Sr2Sn2As3Cl3 (Cm)

The starting structure is that of Bi2Se3 (R-3m), with Bi replaced by equal parts of Sr and Sn and Se replaced by equal parts of As and Cl in one ordered arrangement.

Structure relaxed by rev-vdW-DF2 in the program VASP.

Computing times, on virtual CPUs of a shared server
Method | k-points | One run
rev-vdW-DF2 (VASP) | 6×3×6 | 2.1 min on 6 CPUs
One run is the wall time to compute the 10-atom cell from scratch, at fixed geometry with those k-points, plus any analysis of its bands, orbitals and charges, which differs between methods.

A machine-learned potential finds that this structure, once disturbed, distorts and gains at least 10 meV per atom. Relaxed with rev-vdW-DF2 (Quantum ESPRESSO) in place of rev-vdW-DF2 (VASP), this cell has proportions that differ by 8%, so its geometry is uncertain.

data_Sr2Sn2As3Cl3
_symmetry_space_group_name_H-M 'Cm'
_symmetry_Int_Tables_number 8
_cell_length_a 15.667
_cell_length_b 4.277
_cell_length_c 8.996
_cell_angle_alpha 90
_cell_angle_beta 113.3
_cell_angle_gamma 90
loop_
_atom_site_label
_atom_site_fract_x
_atom_site_fract_y
_atom_site_fract_z
Cl1 0.9945 0 0.065
Cl2 0.3061 0 0.9444
Cl3 0.6503 0 0.0254
As1 0.2322 0 0.512
As2 0.4733 0 0.4553
As3 0.8397 0 0.5272
Sr1 0.8465 0 0.1761
Sr2 0.4522 0 0.8242
Sn1 0.6188 0 0.3239
Sn2 0.0865 0 0.6467

Formation energy (eV/atom): rev-vdW-DF2 gives −1.121
Volume per atom (Å³): rev-vdW-DF2 gives 27.68

It has no band gap in rev-vdW-DF2.